Relaxed structures: MoNi2Zn

The outermost plane of Mo on both faces of a (110) film of MoNi2Zn was replaced by Ti, Cr or W. The film has 16 atoms in its cell. They relaxed, at the in-plane lattice that an earlier step gave it.

A (110) film of MoNi2Zn, about 7 Å thick, relaxed in PBEsol:
16
Lattice="7.0435 0 0 0 3.7068 0 0 0 18.5603" pbc="T T F"
Zn 3.522 1.853 6.364
Ni 1.864 0 6.614
Ni 5.179 0 6.614
Mo 0 1.853 6.586
Mo 0 0 8.283
Zn 3.522 0 8.366
Ni 1.831 1.853 8.352
Ni 5.213 1.853 8.352
Ni 1.831 0 10.209
Ni 5.213 0 10.209
Zn 3.522 1.853 10.194
Mo 0 1.853 10.277
Ni 1.864 1.853 11.946
Ni 5.179 1.853 11.946
Mo 0 0 11.974
Zn 3.522 0 12.196

A (110) film of MoNi2Zn, about 7 Å thick, with Ti for the outermost Mo, relaxed in PBEsol:
16
Lattice="7.0435 0 0 0 3.7068 0 0 0 18.8314" pbc="T T F"
Zn 3.522 1.853 6.507
Ti 0 1.853 6.622
Ni 1.828 0 6.77
Ni 5.216 0 6.77
Mo 0 0 8.529
Zn 3.522 0 8.509
Ni 1.821 1.853 8.462
Ni 5.223 1.853 8.462
Mo 0 1.853 10.303
Zn 3.522 1.853 10.322
Ni 1.821 0 10.37
Ni 5.223 0 10.37
Ni 1.828 1.853 12.061
Ni 5.216 1.853 12.061
Ti 0 0 12.21
Zn 3.522 0 12.325

A (110) film of MoNi2Zn, about 7 Å thick, with Cr for the outermost Mo, spin-polarized, relaxed in PBEsol:
16
Lattice="7.0435 0 0 0 3.7068 0 0 0 18.8314" pbc="T T F"
Zn 3.522 1.853 6.557
Cr 0 1.853 6.735
Ni 1.843 0 6.795
Ni 5.201 0 6.795
Mo 0 0 8.458
Zn 3.522 0 8.525
Ni 1.797 1.853 8.48
Ni 5.247 1.853 8.48
Zn 3.522 1.853 10.307
Ni 1.797 0 10.351
Ni 5.247 0 10.351
Mo 0 1.853 10.373
Ni 1.843 1.853 12.037
Ni 5.201 1.853 12.037
Cr 0 0 12.097
Zn 3.522 0 12.274

A (110) film of MoNi2Zn, about 7 Å thick, with W for the outermost Mo, relaxed in PBEsol:
16
Lattice="7.0435 0 0 0 3.7068 0 0 0 18.8314" pbc="T T F"
Zn 3.522 1.853 6.488
Ni 1.832 0 6.72
Ni 5.211 0 6.72
W 0 1.853 6.72
Mo 0 0 8.44
Zn 3.522 0 8.482
Ni 1.838 1.853 8.479
Ni 5.205 1.853 8.479
Zn 3.522 1.853 10.349
Ni 1.838 0 10.353
Ni 5.205 0 10.353
Mo 0 1.853 10.391
W 0 0 12.112
Ni 1.832 1.853 12.111
Ni 5.211 1.853 12.111
Zn 3.522 0 12.343
